Computed properties of HfGe2SiO8 (Cmm2)

This crystal was built from SnGe2SiO8 (Cmm2; itself made from GeO2 by substitution) by replacing Sn by Hf.

Method
Structure relaxed by PBEsol in a DFT program. Also run on that structure: the hybrid HSE06. Relaxed separately: the machine-learned potential PET-OMat-S and r2SCAN.

Computing times, on virtual CPUs of a shared Intel Xeon (Granite Rapids) server
Method | k-points | One run
PBEsol | 8×8×6 | 3.2 min on 1 CPU
r2SCAN | 8×8×6 | 1.7 min on 1 CPU
HSE06 | 4×4×3 | 2.4 min on 2 CPUs
PET-OMat-S | n/a | under 1 s on 1 CPU
One run is the wall time to compute the 12-atom cell from scratch, at fixed geometry with those k-points, plus any analysis of its bands, orbitals and charges, which differs between methods.

Structure
The crystal is orthorhombic (Cmm2). Its primitive cell in extended XYZ format, in Å:
12
Lattice="3.1306 -3.1997 0 3.1306 3.1997 0 0 0 5.8673" pbc="T T T"
O 3.131 1.226 0.067
O 4.932 0 1.378
O 3.131 -1.226 0.067
O 1.329 0 1.378
O 3.131 1.141 2.851
O 5.004 0 4.506
O 3.131 -1.141 2.851
O 1.257 0 4.506
Si 3.131 0 1.423
Ge 0 0 0.03
Ge 3.131 0 4.443
Hf 0 0 2.905

Hf has 6 O at 2.02 to 2.06 Å; Si has 6 O at 1.80 to 1.83 Å; Ge has 6 O at 1.87 to 1.97 Å.

Properties
Property | Method and value
Band gap (eV) | PBEsol gives 2.25, HSE06 gives 4.16, r2SCAN gives 3.11
Formation energy (eV/atom) | PBEsol gives −2.341, r2SCAN gives −2.453
Volume per atom (Å³) | PBEsol gives 9.80, PET-OMat-S gives 10.06, r2SCAN gives 9.72
Bulk modulus (GPa) | PBEsol gives 237, PET-OMat-S gives 216
Harmonic-mean electron mass (m_e) | r2SCAN gives 0.365
Harmonic-mean hole mass (m_e) | r2SCAN gives 1.63
Shear modulus (GPa) | PBEsol gives 130, PET-OMat-S gives 124

In PBEsol the gap is direct; the valence edge is mainly O p; the conduction edge is mainly Ge s and O s.

Stability
At 0 K, PBEsol finds no imaginary vibration at the zone centre.